Orthorhombic Pb2Se3S from first principles

This crystal was built from PbSe2 (I4/mcm) by replacing 25% of the Se by S in an ordered pattern.

How was it computed?
Structure relaxed by r2SCAN in our DFT code. Also run on that structure: RPA@r2SCAN (VASP). Relaxed separately: PBEsol (our DFT code) and the machine-learned potential PET-MAD-S 1.6.

Computing times, on virtual CPUs of a shared AMD EPYC server
Method | k-points | One run
r2SCAN (our DFT code) | 5×5×5 | 54 s on 1 CPU
r2SCAN (VASP) | 5×5×5 | not given
PBEsol (our DFT code) | 5×5×5 | 88 s on 1 CPU
TPSS (VASP) | 5×5×5 | not given
HSE06 (PySCF) | 3×3×3 | not given
RPA@r2SCAN (VASP) | n/a | not given
PET-MAD-S 1.6 | n/a | under 1 s on 1 CPU
One run is the wall time to compute the 6-atom cell from scratch, at fixed geometry with those k-points, plus any analysis of its bands, orbitals and charges, which differs between methods. The RPA's time for a cell covers about twenty starts of its program, on the primitive cell and several k-meshes, which count as one run.

Spin-orbit coupling is left out of the properties listed below, though the crystal holds Pb. The formation energy's elemental references include the S8 molecule. The RPA's numerical error is about 5 meV per atom in a crystal with a clear gap and 15 in one without, or at times three times that, so it doesn't resolve smaller differences.

Where are the atoms?
The crystal is orthorhombic (Fmm2). Its primitive cell in POSCAR format:
Pb2Se3S
1.0
-3.1998 3.1998 3.871
3.1998 -3.1998 3.871
3.2012 3.2012 -3.871
S Se Pb
1 3 2
Direct
0.1282 0.6282 0.7564
0.8806 0.3806 0.2611
0.6299 0.8683 0.4981
0.3683 0.1299 0.4981
0.7466 0.7466 0.9931
0.2466 0.2466 0.9931

Pb has 2 S at 3.16 and 6 Se at 3.15 to 3.22 Å.

What does the calculation predict?
Property | r2SCAN | PBEsol | RPA@r2SCAN | PET-MAD-S 1.6
Band gap (eV) | 0.02 | 0.00 | n/a | n/a
Formation energy (eV/atom) | −0.406 | −0.319 | −0.428 | −0.404
Volume per atom (Å³) | 26.43 | 25.38 | n/a | 26.57

What is known of its stability?
At 0 K, r2SCAN finds a vibration that is very soft or unstable.